Relaxed structures: Cu3Nb2O8

In Cu3Nb2O8, one Nb atom in 4 was replaced by Ti, Mo or W. All runs used one cell of 26 atoms, in which the atoms and the lattice relaxed.

Ti substituting for Nb in Cu3Nb2O8 (P-1), 1 in 4, spin-polarized, not the ground state, relaxed in r2SCAN:
26
Lattice="-3.0238 4.9508 0.0112 -1.3162 -3.4597 5.7227 6.0443 1.5057 5.688" pbc="T T T"
O -0.592 1.461 0.959
Nb 0.231 2.808 2.028
O -1.382 4.205 2.099
O 1.133 4.28 3.409
O -1.058 -0.655 3.455
O -0.814 2.221 3.611
Nb -2.325 3.646 3.696
Cu 3.296 0.803 4.323
Cu -1.947 0.758 4.357
O 1.539 -0.037 4.742
O 2.447 2.371 5.119
O -2.798 2.298 5.185
Cu 0.868 1.511 5.691
Cu 6.028 1.497 5.683
O 4.467 0.717 6.228
O -0.711 0.616 6.285
O 0.153 3.036 6.643
Cu 3.562 2.252 7.017
Cu -1.559 2.18 7.076
Nb 3.961 -0.643 7.74
O 2.518 0.769 7.849
O 0.625 -1.342 8.014
O 2.747 3.699 7.96
O 3.117 -1.21 9.344
Ti 1.528 0.203 9.452
O 2.315 1.521 10.497

Ti substituting for Nb in Cu3Nb2O8 (P-1), 1 in 4, spin-polarized, not the ground state, relaxed in PBEsol:
26
Lattice="-3.0273 4.9343 -0.0084 -1.2991 -3.4596 5.7273 6.0357 1.4686 5.6862" pbc="T T T"
O -0.638 1.469 0.98
Nb 0.215 2.795 2.024
O -1.377 4.177 2.084
O -1.059 -0.669 3.446
O 1.122 4.242 3.41
O -0.801 2.214 3.619
Nb -2.33 3.61 3.687
Cu -1.937 0.754 4.326
Cu 3.303 0.781 4.296
O 1.54 -0.012 4.744
O 2.439 2.308 5.125
O -2.776 2.3 5.158
Cu 0.872 1.479 5.683
Cu 6.016 1.458 5.683
O 4.446 0.655 6.247
O -0.692 0.615 6.26
O 0.183 2.956 6.624
Cu 3.569 2.198 7.044
Cu -1.563 2.156 7.075
Nb 3.979 -0.662 7.732
O 2.508 0.725 7.825
O 0.637 -1.345 7.992
O 2.752 3.653 7.959
O 3.095 -1.23 9.34
Ti 1.55 0.173 9.427
O 2.35 1.46 10.458

Mo substituting for Nb in Cu3Nb2O8 (P-1), 1 in 4, spin-polarized, not the ground state, relaxed in r2SCAN:
26
Lattice="-3.0014 5.0035 0.0856 -1.3689 -3.4473 5.7014 5.9922 1.603 5.6624" pbc="T T T"
O -0.676 1.537 0.949
Nb 0.13 2.82 1.989
O -1.398 4.258 2.155
O -1.07 -0.632 3.416
O 1.177 4.428 3.464
O -0.742 2.341 3.67
Nb -2.312 3.734 3.822
Cu 3.266 0.861 4.323
Cu -1.902 0.808 4.395
O 1.481 0.056 4.756
O 2.393 2.51 5.094
O -2.78 2.386 5.192
Cu 0.798 1.608 5.701
Cu 2.976 6.589 5.735
O -0.779 0.726 6.312
O 4.366 0.743 6.25
O 0.141 3.119 6.727
Cu -1.63 2.3 7.145
Cu 3.528 2.324 7.072
Nb 3.977 -0.576 7.658
O 2.345 0.822 7.823
O 0.522 -1.246 8.023
O 2.705 3.761 8.032
O 3.017 -1.069 9.316
Mo 1.478 0.307 9.424
O 2.254 1.581 10.423

Mo substituting for Nb in Cu3Nb2O8 (P-1), 1 in 4, spin-polarized, not the ground state, relaxed in PBEsol:
26
Lattice="-3.0075 4.9855 0.0622 -1.3568 -3.4528 5.7043 5.9786 1.5556 5.6445" pbc="T T T"
O -0.683 1.513 0.951
Nb 0.126 2.81 1.98
O -1.396 4.228 2.131
O -1.074 -0.654 3.415
O 1.152 4.38 3.433
O -0.755 2.313 3.653
Nb -2.317 3.689 3.789
Cu 3.261 0.828 4.307
Cu -1.892 0.786 4.385
O 1.486 0.039 4.738
O 2.384 2.471 5.077
O -2.775 2.359 5.185
Cu 0.797 1.57 5.684
Cu 2.956 6.523 5.692
O 4.353 0.7 6.218
O -0.783 0.688 6.278
O 0.137 3.063 6.707
Cu -1.629 2.265 7.129
Cu 3.518 2.271 7.059
Nb 3.976 -0.601 7.652
O 2.351 0.777 7.794
O 0.535 -1.26 8.016
O 2.703 3.713 7.999
O 3.004 -1.108 9.3
Mo 1.472 0.247 9.39
O 2.245 1.535 10.382

W substituting for Nb in Cu3Nb2O8 (P-1), 1 in 4, spin-polarized, not the ground state, relaxed in r2SCAN:
26
Lattice="-3.0125 5.0104 0.0744 -1.3706 -3.4636 5.7174 5.9977 1.5816 5.6611" pbc="T T T"
O -0.666 1.533 0.952
Nb 0.119 2.836 1.987
O -1.405 4.258 2.155
O -1.072 -0.647 3.423
O 1.17 4.411 3.451
O -0.754 2.335 3.661
Nb -2.325 3.721 3.822
Cu 3.27 0.826 4.343
Cu -1.898 0.797 4.401
O 1.471 0.036 4.769
O 2.384 2.491 5.09
O -2.787 2.373 5.194
Cu 0.789 1.591 5.709
Cu 2.98 6.571 5.727
O 4.376 0.72 6.248
O -0.793 0.711 6.318
O 0.136 3.109 6.726
Cu 3.54 2.309 7.073
Cu -1.644 2.299 7.152
Nb 3.991 -0.59 7.654
O 2.341 0.804 7.819
O 0.53 -1.239 8.048
O 2.699 3.743 8.025
O 3.002 -1.087 9.313
W 1.477 0.25 9.413
O 2.236 1.535 10.426

W substituting for Nb in Cu3Nb2O8 (P-1), 1 in 4, spin-polarized, not the ground state, relaxed in PBEsol:
26
Lattice="-3.0184 4.993 0.0503 -1.3559 -3.4688 5.7252 5.9844 1.5339 5.6508" pbc="T T T"
O -0.676 1.509 0.955
Nb 0.112 2.825 1.979
O -1.401 4.229 2.135
O -1.074 -0.667 3.424
O 1.145 4.365 3.428
O -0.767 2.307 3.646
Nb -2.33 3.679 3.793
Cu 3.266 0.797 4.332
Cu -1.892 0.779 4.389
O 1.479 0.023 4.753
O 2.377 2.455 5.084
O -2.779 2.352 5.191
Cu 0.788 1.554 5.698
Cu 2.96 6.506 5.689
O 4.364 0.674 6.222
O -0.793 0.672 6.291
O 0.13 3.052 6.716
Cu -1.642 2.26 7.139
Cu 3.531 2.252 7.071
Nb 3.992 -0.618 7.655
O 2.353 0.76 7.8
O 0.543 -1.257 8.045
O 2.699 3.694 8.001
O 2.998 -1.13 9.308
W 1.475 0.19 9.391
O 2.237 1.494 10.395
